Relaxed structures: TiVCo2Si2

Films of TiVCo2Si2 with (010) faces were cut to different thicknesses. Each has the bulk's composition, and bare surfaces. Indices refer to the conventional cell of the ordered crystal (P21/m). The in-plane lattice was held at the bulk's, and all atoms relaxed.

The (010) surface of TiVCo2Si2 (P21/m), 3.6 Å film, relaxed in PBE (GPAW):
12
Lattice="6.8646 0.0007 0 -0.0787 6.0327 0 0 0 14.8199" pbc="T T F"
Si 3.8 1.166 6.211
Si 6.476 4.174 6.261
Co 6.162 1.791 6.429
Co 3.972 4.635 6.473
Ti 1.5 0.128 6.903
V 1.928 3.149 6.988
V 4.858 2.884 7.832
Ti 5.286 5.905 7.917
Co 2.814 1.398 8.347
Co 0.624 4.243 8.39
Si 0.31 1.859 8.559
Si 2.986 4.868 8.609

The (010) surface of TiVCo2Si2 (P21/m), 5.5 Å film, relaxed in PBE (GPAW):
18
Lattice="6.8646 0.0007 0 -0.0787 6.0327 0 0 0 16.6398" pbc="T T F"
Si 3.925 1.539 6.325
Si 6.197 4.03 6.328
Co 6.227 1.693 6.424
Co 4.178 5.274 6.483
Ti 1.36 0.013 6.639
V 1.96 3.051 6.796
Co 2.83 1.009 8.32
Si 0.485 1.821 8.32
V 4.728 3 8.32
Co 0.534 4.288 8.32
Si 2.923 4.759 8.32
Ti 5.391 5.988 8.32
V 1.96 3.051 9.843
Ti 1.36 0.013 10
Co 6.227 1.693 10.216
Co 4.178 5.274 10.157
Si 3.925 1.539 10.315
Si 6.197 4.03 10.312

The (010) surface of TiVCo2Si2 (P21/m), 7.3 Å film, relaxed in PBE (GPAW):
24
Lattice="6.8646 0.0007 0 -0.0787 6.0327 0 0 0 18.4597" pbc="T T F"
Si 3.976 1.481 6.3
Si 6.18 4.25 6.293
Ti 1.522 0.015 6.484
Co 6.345 1.954 6.638
Co 3.983 5.151 6.58
V 1.975 2.953 6.706
Ti 5.494 0.117 8.146
V 4.631 3.102 8.16
Co 2.948 0.856 8.313
Co 0.399 3.86 8.298
Si 0.809 1.603 8.419
Si 2.607 4.609 8.354
Si 5.977 4.43 10.041
Si 4.179 1.424 10.106
Co 3.838 5.177 10.146
Co 6.387 2.173 10.162
V 2.155 2.932 10.3
Ti 1.292 5.917 10.313
V 4.811 3.08 11.754
Co 0.441 4.079 11.821
Co 2.803 0.882 11.88
Ti 5.264 6.018 11.975
Si 0.606 1.783 12.167
Si 2.81 4.552 12.159
